Relaxed structures: AlP

In AlP, one Al atom in 18 was replaced by Zn or Pb. All runs used one cell of 36 atoms, in which the atoms and the lattice relaxed.

Zn substituting for Al in AlP (P63mc), 1 in 18, relaxed in r2SCAN (VASP):
{"group": "R3m", "cell": {"a": 11.58, "c": 19.033}, "sites": [["Al", "3a", 0, 0, 0.1108], ["Al", "3a", 0, 0, 0.4447], ["Al", "9b", 0.1102, 0.2204, 0.9447], ["Al", "9b", 0.1104, 0.5552, 0.2786], ["Al", "9b", 0.1109, 0.5555, 0.9443], ["Al", "18c", 0.0008, 0.3323, 0.7775], ["P", "3a", 0, 0, 0.2359], ["P", "3a", 0, 0, 0.5695], ["P", "3a", 0, 0, 0.9033], ["P", "9b", 0.1105, 0.5552, 0.7363], ["P", "9b", 0.1109, 0.2218, 0.7358], ["P", "9b", 0.1109, 0.5555, 0.0693], ["P", "18c", 0.0002, 0.3331, 0.9025], ["Zn", "3a", 0, 0, 0.7792]]}

Zn substituting for Al in AlP (P63mc), 1 in 18, relaxed in PBEsol (GPAW):
{"group": "R3m", "cell": {"a": 11.588, "c": 19.019}, "sites": [["Al", "3a", 0, 0, 0.1107], ["Al", "3a", 0, 0, 0.4446], ["Al", "9b", 0.11, 0.2201, 0.9447], ["Al", "9b", 0.1104, 0.5552, 0.2786], ["Al", "9b", 0.1108, 0.5554, 0.9443], ["Al", "18c", 0.001, 0.3321, 0.7774], ["P", "3a", 0, 0, 0.236], ["P", "3a", 0, 0, 0.5695], ["P", "3a", 0, 0, 0.9024], ["P", "9b", 0.1101, 0.2202, 0.7361], ["P", "9b", 0.1105, 0.5552, 0.7364], ["P", "9b", 0.1108, 0.5554, 0.0694], ["P", "18c", 0.0002, 0.333, 0.9025], ["Zn", "3a", 0, 0, 0.779]]}

Pb substituting for Al in AlP (P63mc), 1 in 18, spin-polarized, relaxed in r2SCAN (VASP):
{"group": "R3m", "cell": {"a": 11.684, "c": 19.142}, "sites": [["Al", "3a", 0, 0, 0.1109], ["Al", "3a", 0, 0, 0.445], ["Al", "9b", 0.1074, 0.5537, 0.275], ["Al", "9b", 0.108, 0.554, 0.6136], ["Al", "9b", 0.111, 0.222, 0.2776], ["Al", "18c", 0.0033, 0.3337, 0.1113], ["P", "3a", 0, 0, 0.2362], ["P", "3a", 0, 0, 0.5707], ["P", "3a", 0, 0, 0.9163], ["P", "9b", 0.0856, 0.5428, 0.3976], ["P", "9b", 0.1101, 0.555, 0.7375], ["P", "9b", 0.1111, 0.5555, 0.0696], ["P", "18c", 0.0016, 0.3339, 0.9022], ["Pb", "3a", 0, 0, 0.7767]]}
